Relaxed structures: Co6SiGe2

In Co6SiGe2, one Ge atom in 6 was replaced by Ga or Sb. All runs used one cell of 27 atoms, in which the atoms and the lattice relaxed.

Co6SiGe2 (P-62m), spin-polarized, relaxed in HSE06 (doubtful):
{"group": "P-62m", "cell": {"a": 6.8, "c": 2.737}, "sites": [["Co", "3f", 0, 0.7235, 0], ["Co", "3g", 0, 0.3714, 0.5], ["Ge", "2c", "1/3", "2/3", 0], ["Si", "1b", 0, 0, 0.5]]}

Ga substituting for Ge in Co6SiGe2 (P-62m), 1 in 6, spin-polarized, relaxed in r2SCAN (doubtful: the cells may differ in a second way, such as a distortion that only some of them made, so their differences needn't come from the stated change):
{"group": "P-6", "cell": {"a": 6.613, "c": 8.102}, "sites": [["Co", "3j", 0.393, 0.0575, 0], ["Co", "3k", 0.0304, 0.6972, 0.5], ["Co", "6l", 0.0358, 0.7013, 0.1681], ["Co", "6l", 0.3765, 0.044, 0.3336], ["Ga", "1a", 0, 0, 0], ["Ge", "1c", "1/3", "2/3", 0], ["Ge", "2g", 0, 0, 0.3322], ["Ge", "2h", "1/3", "2/3", 0.3348], ["Si", "1f", "2/3", "1/3", 0.5], ["Si", "2i", "2/3", "1/3", 0.1793]]}

Ga substituting for Ge in Co6SiGe2 (P-62m), 1 in 6, spin-polarized, relaxed in PBEsol:
{"group": "P-6", "cell": {"a": 6.592, "c": 7.902}, "sites": [["Co", "3j", 0.3827, 0.0473, 0], ["Co", "3k", 0.0319, 0.6993, 0.5], ["Co", "6l", 0.0326, 0.698, 0.167], ["Co", "6l", 0.3776, 0.0446, 0.3335], ["Ga", "1a", 0, 0, 0], ["Ge", "1c", "1/3", "2/3", 0], ["Ge", "2g", 0, 0, 0.3309], ["Ge", "2h", "1/3", "2/3", 0.3337], ["Si", "1f", "2/3", "1/3", 0.5], ["Si", "2i", "2/3", "1/3", 0.169]]}

Sb substituting for Ge in Co6SiGe2 (P-62m), 1 in 6, spin-polarized, relaxed in r2SCAN:
{"group": "P-6", "cell": {"a": 6.62, "c": 8.278}, "sites": [["Co", "3j", 0.404, 0.0619, 0], ["Co", "3k", 0.0311, 0.6957, 0.5], ["Co", "6l", 0.0375, 0.6978, 0.177], ["Co", "6l", 0.3798, 0.0477, 0.334], ["Ge", "1c", "1/3", "2/3", 0], ["Ge", "2g", 0, 0, 0.3407], ["Ge", "2h", "1/3", "2/3", 0.3365], ["Sb", "1a", 0, 0, 0], ["Si", "1f", "2/3", "1/3", 0.5], ["Si", "2i", "2/3", "1/3", 0.1787]]}

Sb substituting for Ge in Co6SiGe2 (P-62m), 1 in 6, spin-polarized, relaxed in PBEsol:
{"group": "P-6", "cell": {"a": 6.596, "c": 8.087}, "sites": [["Co", "3j", 0.4, 0.0568, 0], ["Co", "3k", 0.0326, 0.6964, 0.5], ["Co", "6l", 0.0359, 0.6957, 0.1737], ["Co", "6l", 0.3767, 0.0455, 0.3358], ["Ge", "1c", "1/3", "2/3", 0], ["Ge", "2g", 0, 0, 0.3401], ["Ge", "2h", "1/3", "2/3", 0.3345], ["Sb", "1a", 0, 0, 0], ["Si", "1f", "2/3", "1/3", 0.5], ["Si", "2i", "2/3", "1/3", 0.177]]}
